Computed properties of Ca2Cu2CoO2S2 (I4/mmm)

This crystal was derived from Sr2Cu2CoO2S2 (I4/mmm) by replacing Sr by Ca.

How was it computed?
Structure relaxed by PBEsol in the program VASP. Also run on that structure: r2SCAN (VASP). Relaxed separately: the machine-learned potential MACE-MPA-0.

Computing times, on virtual CPUs of a shared Intel Xeon server
Method | k-points | One run
PBEsol (VASP) | 8×8×8 | 3.5 min on 4 CPUs
r2SCAN (VASP) | 8×8×8 | 44 min on 6 CPUs
HSE06 (VASP) | 5×5×5 | 41 min on 16 CPUs
MACE-MPA-0 | n/a | under 1 s on 1 CPU
One run is the wall time to compute the 9-atom cell from scratch, at fixed geometry with those k-points, plus any analysis of its bands, orbitals and charges, which differs between methods.

The formation energy's elemental references include the S8 molecule. The density of states is a broadened average over interpolated bands, and can be 20% or more from the value at the Fermi level itself. The spins were started parallel, and another order may lie lower. A review of the runs doubts the density of states from PBEsol (VASP), as the average over energy may be far from the value at the Fermi level itself, and can even change the other way.

Where are the atoms?
The crystal is tetragonal (I4/mmm). Its primitive cell in extended XYZ format, in Å:
9
Lattice="0 -3.734 0 -3.734 0 0 1.867 -1.867 -8.8295" pbc="T T T"
O 0 -1.867 0
O -1.867 0 0
S -1.867 -1.867 -5.883
S 0 -3.734 -2.946
Co 0 0 0
Cu -1.867 -3.734 -4.415
Cu 0 -1.867 -4.415
Ca -1.867 -1.867 -1.582
Ca 0 -3.734 -7.247

What does the calculation predict?
Property | Method and value
Formation energy (eV/atom) | PBEsol gives −1.413
Spin moment per atom (μB) | PBEsol gives 0.16, r2SCAN gives 0.16
Volume per atom (Å³) | PBEsol gives 13.68, MACE-MPA-0 gives 14.55
Bulk modulus (GPa) | MACE-MPA-0 gives 82
Density of states at E_F (states/eV per atom) | PBEsol gives 0.43, r2SCAN gives 0.17

It has no band gap in PBEsol, and the states at the Fermi level are mainly Co d. PBEsol+DMFT in the program w2dynamics has no result, as its Monte Carlo chains stayed in different states.

What is known of its stability?
At 0 K, MACE-MPA-0 finds no imaginary vibration in a supercell of 36 atoms.